Relaxed structures: WTe2

In WTe2, one Te atom in 16 was replaced by Cl, Ge or Sn. All runs used one cell of 24 atoms, in which the atoms and the lattice relaxed.

Cl substituting for Te in WTe2 (P63/mmc), 1 in 16, relaxed in r2SCAN+rVV10:
{"group": "P3m1", "cell": {"a": 7.017, "c": 14.267}, "sites": [["Cl", "1a", 0, 0, 0.6181], ["Te", "1a", 0, 0, 0.8959], ["Te", "1c", "2/3", "1/3", 0.1242], ["Te", "1c", "2/3", "1/3", 0.3796], ["Te", "3d", 0.0068, 0.5034, 0.625], ["Te", "3d", 0.0114, 0.5057, 0.8668], ["Te", "3d", 0.1663, 0.3326, 0.3786], ["Te", "3d", 0.1674, 0.3348, 0.1252], ["W", "1a", 0, 0, 0.2512], ["W", "1c", "2/3", "1/3", 0.7469], ["W", "3d", 0.1388, 0.2775, 0.7469], ["W", "3d", 0.5006, 0.0013, 0.2521]]}

Cl substituting for Te in WTe2 (P63/mmc), 1 in 16, relaxed in rVV10:
{"group": "P3m1", "cell": {"a": 7.132, "c": 14.3}, "sites": [["Cl", "1a", 0, 0, 0.6156], ["Te", "1a", 0, 0, 0.8981], ["Te", "1c", "2/3", "1/3", 0.1221], ["Te", "1c", "2/3", "1/3", 0.3818], ["Te", "3d", 0.0066, 0.5033, 0.623], ["Te", "3d", 0.0109, 0.5054, 0.8686], ["Te", "3d", 0.1663, 0.3325, 0.3806], ["Te", "3d", 0.1675, 0.3351, 0.1235], ["W", "1a", 0, 0, 0.2513], ["W", "1c", "2/3", "1/3", 0.7469], ["W", "3d", 0.1388, 0.2776, 0.7468], ["W", "3d", 0.5008, 0.0017, 0.2523]]}

Ge substituting for Te in WTe2 (P63/mmc), 1 in 16, relaxed in r2SCAN+rVV10:
{"group": "P3m1", "cell": {"a": 7.105, "c": 14.078}, "sites": [["Ge", "1a", 0, 0, 0.6619], ["Te", "1a", 0, 0, 0.866], ["Te", "1c", "2/3", "1/3", 0.1234], ["Te", "1c", "2/3", "1/3", 0.3774], ["Te", "3d", 0.1657, 0.3315, 0.3777], ["Te", "3d", 0.1669, 0.3337, 0.1225], ["Te", "3d", 0.5009, 0.0017, 0.6169], ["Te", "3d", 0.5015, 0.0029, 0.8773], ["W", "1a", 0, 0, 0.2494], ["W", "1c", "2/3", "1/3", 0.7458], ["W", "3d", 0.0007, 0.5003, 0.2505], ["W", "3d", 0.1775, 0.3551, 0.7471]]}

Ge substituting for Te in WTe2 (P63/mmc), 1 in 16, relaxed in rVV10:
{"group": "P3m1", "cell": {"a": 7.22, "c": 14.128}, "sites": [["Ge", "1a", 0, 0, 0.6597], ["Te", "1a", 0, 0, 0.8679], ["Te", "1c", "2/3", "1/3", 0.1217], ["Te", "1c", "2/3", "1/3", 0.3789], ["Te", "3d", 0.1656, 0.3313, 0.3794], ["Te", "3d", 0.1669, 0.3337, 0.1206], ["Te", "3d", 0.5008, 0.0017, 0.6153], ["Te", "3d", 0.5015, 0.003, 0.8793], ["W", "1a", 0, 0, 0.2492], ["W", "1c", "2/3", "1/3", 0.7459], ["W", "3d", 0.0009, 0.5005, 0.2505], ["W", "3d", 0.1775, 0.355, 0.7472]]}

Sn substituting for Te in WTe2 (P63/mmc), 1 in 16, spin-polarized, relaxed in r2SCAN+rVV10:
{"group": "P3m1", "cell": {"a": 7.03, "c": 14.319}, "sites": [["Sn", "1a", 0, 0, 0.6002], ["Te", "1a", 0, 0, 0.8854], ["Te", "1c", "2/3", "1/3", 0.1234], ["Te", "1c", "2/3", "1/3", 0.3771], ["Te", "3d", 0.0001, 0.5001, 0.6264], ["Te", "3d", 0.0039, 0.502, 0.8748], ["Te", "3d", 0.1666, 0.3333, 0.1241], ["Te", "3d", 0.167, 0.334, 0.3766], ["W", "1a", 0, 0, 0.2506], ["W", "1c", "2/3", "1/3", 0.7511], ["W", "3d", 0.1566, 0.3133, 0.7521], ["W", "3d", 0.5004, 0.0009, 0.25]]}

Sn substituting for Te in WTe2 (P63/mmc), 1 in 16, spin-polarized, relaxed in rVV10:
{"group": "P3m1", "cell": {"a": 7.162, "c": 14.251}, "sites": [["Sn", "1a", 0, 0, 0.5993], ["Te", "1a", 0, 0, 0.8849], ["Te", "1c", "2/3", "1/3", 0.1222], ["Te", "1c", "2/3", "1/3", 0.3809], ["Te", "3d", 0.0006, 0.5003, 0.6225], ["Te", "3d", 0.003, 0.5015, 0.8765], ["Te", "3d", 0.1664, 0.3328, 0.3803], ["Te", "3d", 0.1668, 0.3336, 0.1227], ["W", "1a", 0, 0, 0.2515], ["W", "1c", "2/3", "1/3", 0.7495], ["W", "3d", 0.1584, 0.3168, 0.7503], ["W", "3d", 0.5004, 0.0009, 0.2516]]}
